Mn2PbSn2O8 (C2)

The starting structure is that of Pb3V2O8 (C2), with V replaced by Mn, and the Pb on one of its sites replaced by Sn.

VASP relaxed the atoms and the lattice in PBE+U, with PBE PAW potentials (O, Mn_pv, Sn_d, Pb_d), a 520 eV cutoff, Gaussian smearing of 0.05 eV, U = 3.9 eV on Mn d and 5×5×3 k-points along the computed cell's own vectors. r2SCAN was run once at that geometry, with no U, from the same starting spins. The spins are collinear and spin–orbit coupling is left out, so no moment has an orbital part. An atom's moment is the part within a sphere round it, so the atoms' moments needn't add up to the cell's. In a test, such moments on V to Ni lay typically 0.2 to 0.4 μB from measured ordered moments. In a test, a search of spin orders like the one below ended with antiparallel spins for three in four known antiferromagnets, and with parallel ones for seven in eight ferromagnets.

Computing times, on virtual CPUs of a shared server
Method | k-points | Work | Runs | Total CPU time
PBE+U (VASP) | 5×5×3 | 1 cell of 13 atoms, relaxed | 7 | 2.3 h
r2SCAN (VASP) | 5×5×3 | 1 cell of 13 atoms, fixed geometry | 1 | 20 min
A total includes any relaxation, mostly from another method's geometry, and further runs for band edges, spin states, other properties or references, whose cells and meshes can differ.

The PBE+U formation energy is against the pure elements, each relaxed by the same method but with no U on Mn. It includes the fitted corrections of Wang et al. (2021) that the Materials Project uses: −0.687 eV for each O and −1.668 eV for each Mn. In a test on known compounds, such values lay typically 0.05 eV per atom from measured enthalpies, and over 0.18 in one case of ten. It doesn't show whether the crystal is stable against other compounds.

Property | Method and value
Net spin moment of the 13-atom cell | PBE+U gives 4.00 μB, r2SCAN gives 4.00 μB
Formation energy | PBE+U gives −1.493 eV/atom
Volume | PBE+U gives 16.10 Å³ per atom

In PBE+U the state given has parallel spins, and a gap at the computed k-points. Its spins started with sizes of 5 μB on Mn. The crystal was first relaxed from a start with parallel spins, and two other patterns of signs were then tried at that geometry. The first state is the one given. The nearest other had antiparallel spins that cancel, and lay 6 meV per atom of Mn above it. So small a difference leaves the true order open. The relaxation kept the symmetry of the atoms and their starting spins. Any distortions of under 0.02 Å were then averaged out.

The crystal is monoclinic (C2). Its 13-atom cell in JSON:
{"lattice_angstrom": [[4.7077, -3.2326, 0.0755], [4.7077, 3.2326, 0.0755], [-3.2407, 0.0, 6.8256]], "species": ["O", "O", "O", "O", "O", "O", "O", "O", "Mn", "Mn", "Sn", "Sn", "Pb"], "fractional": [[0.3143, 0.2151, 0.9501], [0.7849, 0.6857, 0.0499], [0.2267, 0.3513, 0.3124], [0.6487, 0.7733, 0.6876], [0.3607, 0.7234, 0.2209], [0.6914, 0.268, 0.7276], [0.732, 0.3086, 0.2724], [0.2766, 0.6393, 0.7791], [0.3963, 0.3969, 0.1866], [0.6031, 0.6037, 0.8134], [0.809, 0.684, 0.3476], [0.316, 0.191, 0.6524], [0.0167, 0.9833, 0.0]]}

Spin moments in μB, in the same order of atoms:
PBE+U: −0.04 −0.04 −0.06 −0.06 −0.04 −0.04 −0.04 −0.04 2.10 2.10 0.00 0.00 0.01
r2SCAN: 0.02 0.02 0.00 0.00 0.03 0.02 0.02 0.03 1.81 1.81 0.02 0.02 0.02